Relaxed structures: ScS

In ScS, one S atom in 16 was replaced by N, P or Br. All runs used one cell of 32 atoms, in which the atoms and the lattice relaxed.

N substituting for S in ScS (Fm-3m), 1 in 16, relaxed in r2SCAN (VASP):
{"group": "Im-3m", "cell": {"a": 10.37}, "sites": [["N", "2a", 0, 0, 0], ["S", "6b", 0, 0, 0.5], ["S", "24h", 0, 0.2488, 0.2488], ["Sc", "8c", 0.25, 0.25, 0.25], ["Sc", "12d", 0, 0.25, 0.5], ["Sc", "12e", 0, 0, 0.2229]]}

N substituting for S in ScS (Fm-3m), 1 in 16, relaxed in PBEsol (VASP):
{"group": "Im-3m", "cell": {"a": 10.241}, "sites": [["N", "2a", 0, 0, 0], ["S", "6b", 0, 0, 0.5], ["S", "24h", 0, 0.2488, 0.2488], ["Sc", "8c", 0.25, 0.25, 0.25], ["Sc", "12d", 0, 0.25, 0.5], ["Sc", "12e", 0, 0, 0.2238]]}

P substituting for S in ScS (Fm-3m), 1 in 16, relaxed in r2SCAN (VASP):
{"group": "Im-3m", "cell": {"a": 10.45}, "sites": [["P", "2a", 0, 0, 0], ["S", "6b", 0, 0, 0.5], ["S", "24h", 0, 0.2505, 0.2505], ["Sc", "8c", 0.25, 0.25, 0.25], ["Sc", "12d", 0, 0.25, 0.5], ["Sc", "12e", 0, 0, 0.2459]]}

P substituting for S in ScS (Fm-3m), 1 in 16, relaxed in PBEsol (VASP):
{"group": "Im-3m", "cell": {"a": 10.318}, "sites": [["P", "2a", 0, 0, 0], ["S", "6b", 0, 0, 0.5], ["S", "24h", 0, 0.2504, 0.2504], ["Sc", "8c", 0.25, 0.25, 0.25], ["Sc", "12d", 0, 0.25, 0.5], ["Sc", "12e", 0, 0, 0.2472]]}

Br substituting for S in ScS (Fm-3m), 1 in 16, relaxed in r2SCAN (VASP):
{"group": "Im-3m", "cell": {"a": 10.489}, "sites": [["Br", "2a", 0, 0, 0], ["S", "6b", 0, 0, 0.5], ["S", "24h", 0, 0.2486, 0.2486], ["Sc", "8c", 0.25, 0.25, 0.25], ["Sc", "12d", 0, 0.25, 0.5], ["Sc", "12e", 0, 0, 0.2703]]}

Br substituting for S in ScS (Fm-3m), 1 in 16, relaxed in PBEsol (VASP):
{"group": "Im-3m", "cell": {"a": 10.356}, "sites": [["Br", "2a", 0, 0, 0], ["S", "6b", 0, 0, 0.5], ["S", "24h", 0, 0.2487, 0.2487], ["Sc", "8c", 0.25, 0.25, 0.25], ["Sc", "12d", 0, 0.25, 0.5], ["Sc", "12e", 0, 0, 0.2692]]}
